Computed properties of Co4CN (Fdd2)

This crystal was built from Co2N (Pnnm) by replacing 50% of the N by C in an ordered pattern.

Method
The geometry is from r2SCAN (VASP, 520 eV cutoff) under symmetry constraints. Values from PBEsol (VASP) and the machine-learned potential PET-OMat-S follow a separate relaxation.

Computing times, on virtual CPUs of a shared Intel Xeon server
Method | k-points | One run
r2SCAN (VASP) | 8×8×8 | not given
r2SCAN (GPAW) | 8×8×8 | 9.5 min on 8 CPUs
PBEsol (VASP) | 8×8×8 | not given
OFR2 (VASP) | 8×8×8 | not given
LAK (VASP) | 8×8×8 | not given
PET-OMat-S | n/a | under 1 s on 1 CPU
PBEsol+DMFT (w2dynamics) | 8×8×8 | not given
One run is the wall time to compute the 12-atom cell from scratch, at fixed geometry with those k-points, plus any analysis of its bands, orbitals and charges, which differs between methods. DMFT's k-points and times are for primitive cells, which can have fewer atoms, and one run covers its bands and all the iterations of its loop.

The properties listed below are for a state with no moment on Co. The formation energy's elemental references include diamond-cubic C. The density of states is a broadened average over interpolated bands, and can be 20% or more from the value at the Fermi level itself.

Properties
Method | Formation energy (eV/atom) | Volume per atom (Å³) | Bulk modulus (GPa) | Density of states within 0.4 eV of E_F (states/eV per atom)
r2SCAN | 0.169 | 8.95 | n/a | 0.90
PBEsol | −0.052 | 8.82 | n/a | 0.92
PET-OMat-S | 0.042 | 9.15 | 244 | n/a

It has no band gap in r2SCAN, and the states at the Fermi level are mainly Co d. In GPAW, r2SCAN gives a formation energy of 0.223 eV/atom. Dynamical mean-field theory (PBEsol+DMFT in w2dynamics; U = 8.1 eV and J = 0.88 eV on Co d; a static U of 6 eV on N p) describes the paramagnet at 600 K. Such results depend on U and J, and some true Mott insulators stay metals. The paramagnet is a Fermi liquid. It has a mass enhancement of 1.6 and no large unscreened d moment.

Stability
At 0 K, PET-OMat-S finds no imaginary vibration at the zone centre. In r2SCAN it is unstable against its elements.

Structure
The crystal is orthorhombic (Fdd2). Its primitive cell in extended XYZ format, in Å:
12
Lattice="-4.277 0 -2.8321 4.277 0 -2.8321 0 -4.4349 -2.8321" pbc="T T T"
C 0 0 -0.002
C -2.138 -2.217 -4.25
N 0 0 -2.83
N 2.138 -2.217 -4.246
Co 1.127 -2.938 -2.846
Co 1.145 -2.954 -5.651
Co -1.127 -1.497 -5.678
Co -1.145 -1.481 -2.819
Co -1.011 -3.715 -4.262
Co -0.993 -3.698 -7.067
Co 1.011 -0.72 -1.43
Co 0.993 -0.737 -4.235